Crystal record: Ca3HfMoO7 (I4mm)

Ca3HfMoO7 was built from Sr3TiMoO7 (I4mm; itself made from Sr3Ti2O7 by substitution) by replacing Ti by Hf, then replacing Sr by Ca.

We optimised the atoms and lattice with plane-wave PBE in VASP, keeping the symmetry. For comparison we relaxed it with the machine-learned potential CHGNet 0.3.0.

Computing times, on virtual CPUs of a shared server
Method | k-points | One run
PBE (VASP) | 7×7×7 | 2.6 min on 8 CPUs
CHGNet 0.3.0 | n/a | under 1 s on 1 CPU
One run is the wall time to compute the 12-atom cell from scratch, at fixed geometry with those k-points, plus any analysis of its bands, orbitals and charges, which differs between methods.

A machine-learned potential finds that this structure, once disturbed, distorts and gains at least 116 meV per atom. The last PBE run on this cell left a force of 0.26 eV/Å and a stress of 1.0 GPa, so it isn't at rest in the electronic state that this run found. PBE often misses the gap of magnetic compounds like this one. The density of states is a broadened average over interpolated bands, and can be 20% or more from the value at the Fermi level itself. The spins were started parallel, and another order may lie lower.

Method | Formation energy (eV/atom) | Spin moment per atom (μB) | Volume per atom (Å³) | Density of states within 0.4 eV of E_F (states/eV per atom)
PBE | −2.793 | 0.05 | 13.58 | 0.26
CHGNet 0.3.0 | n/a | n/a | 13.87 | n/a

It has no band gap in PBE, and the states at the Fermi level are mainly Mo d.

At 0 K, CHGNet 0.3.0 finds it unstable, with imaginary vibration at the zone centre (down to 81i cm⁻¹).

The crystal is tetragonal (I4mm). Its primitive cell in POSCAR format:
Ca3HfMoO7
1.0
0 0 4.0245
0 -4.0245 0
10.0587 2.0122 2.0122
O Hf Ca Mo
7 1 3 1
Direct
0.3999 0.1001 0.2002
0.7953 0.2047 0.4093
0.0016 0.9984 0.9967
0.1006 0.3994 0.7988
0.6006 0.8994 0.7988
0.8999 0.6001 0.2002
0.2021 0.7979 0.5958
0.8979 0.1021 0.2042
0.3113 0.6887 0.3774
0.5029 0.4971 0.9942
0.6856 0.3144 0.6288
0.1022 0.8978 0.7956